Crystal record: Ta3V4ReO20 (Pm)

The starting structure is that of Ta3NbV4O20 (Pm), with Nb replaced by Re.

Method
VASP relaxed the atoms and the lattice in PBE+U, with PBE PAW potentials (O, V_pv, Ta_pv, Re), a 520 eV cutoff, Gaussian smearing of 0.05 eV, U = 3.25 eV on V d and 3×4×2 k-points along the computed cell's own vectors. r2SCAN was run once at that geometry, with no U, from the same starting spins. The spins are collinear and spin–orbit coupling is left out, so no moment has an orbital part. An atom's moment is the part within a sphere round it, so the atoms' moments needn't add up to the cell's.

Computing times, on virtual CPUs of a shared Intel Xeon server
Method | k-points | Work | Runs | Total CPU time
PBE+U (VASP) | 3×4×2 | 1 cell of 28 atoms, relaxed | 4 | 5.6 h
r2SCAN (VASP) | 3×4×2 | 1 cell of 28 atoms, fixed geometry | 1 | 1.7 h
A total includes any relaxation, mostly from another method's geometry, and further runs for band edges, spin states, other properties or references, whose cells and meshes can differ.

In a metal, r2SCAN tends to overstate moments. The PBE+U formation energy is against the pure elements, each relaxed by the same method but with no U on V. It includes the fitted corrections of Wang et al. (2021) that the Materials Project uses: −0.687 eV for each O and −1.700 eV for each V. In a test on known compounds, such values lay typically 0.05 eV per atom from measured enthalpies, and over 0.18 in one case of ten. It doesn't show whether the crystal is stable against other compounds.

Structure
The crystal is monoclinic, Pm (No. 6), with a = 7.018 Å, b = 5.587 Å, c = 12.035 Å, β = 90.3°. These and the sites are of the conventional cell, and the computed one has 28 atoms.

Element | Site | Position | Spin moment in PBE+U (μB) | Spin moment in r2SCAN (μB)
O | 1a | 0.9686, 0, 0.3006 | 0.01 | 0.01
O | 1a | 0.5236, 0, 0.7958 | 0.00 | 0.01
O | 1b | 0.0281, 1/2, 0.7023 | 0.00 | 0.00
O | 1b | 0.4827, 1/2, 0.2030 | −0.01 | 0.00
O | 2c | 0.6664, 0.2461, 0.3813 | −0.04 | −0.03
O | 2c | 0.8387, 0.2482, 0.8747 | 0.00 | 0.00
O | 2c | 0.3400, 0.2506, 0.6186 | −0.01 | −0.01
O | 2c | 0.1612, 0.2522, 0.1282 | 0.00 | 0.00
O | 2c | 0.9957, 0.2460, 0.4976 | 0.02 | 0.02
O | 2c | 0.4986, 0.2497, 0.0001 | 0.00 | 0.00
O | 1a | 0.8229, 0, 0.0764 | 0.00 | 0.00
O | 1a | 0.6844, 0, 0.5752 | −0.01 | −0.01
O | 1b | 0.1762, 1/2, 0.9252 | 0.00 | 0.00
O | 1b | 0.3206, 1/2, 0.4214 | −0.02 | −0.01
V | 1a | 0.0292, 0, 0.1581 | 0.12 | 0.10
V | 1a | 0.4713, 0, 0.6525 | 0.19 | 0.15
V | 1b | 0.9693, 1/2, 0.8442 | 0.02 | 0.01
V | 1b | 0.5330, 1/2, 0.3462 | 0.40 | 0.32
Ta | 1a | 0.6552, 0, 0.9410 | 0.01 | 0.00
Ta | 1b | 0.1546, 1/2, 0.5561 | 0.11 | 0.11
Ta | 1b | 0.3426, 1/2, 0.0602 | 0.01 | 0.01
Re | 1a | 0.8362, 0, 0.4409 | 0.99 | 1.20

Results
Property | Method and value
Net spin moment of the 28-atom cell | PBE+U gives 1.92 μB, r2SCAN gives 2.01 μB
Formation energy | PBE+U gives −2.702 eV/atom
Volume | PBE+U gives 16.85 Å³ per atom

In PBE+U the state given has parallel spins, and no gap or one of under 0.1 eV. Its spins started with sizes of 3 μB on V and 1 μB on Re. The crystal was first relaxed from a start with parallel spins, and one other pattern of signs was then tried at that geometry. That ended with much the same moments as the first. An order that wasn't tried may lie lower. The relaxation kept the symmetry of the atoms and their starting spins. Any distortions of under 0.02 Å were then averaged out.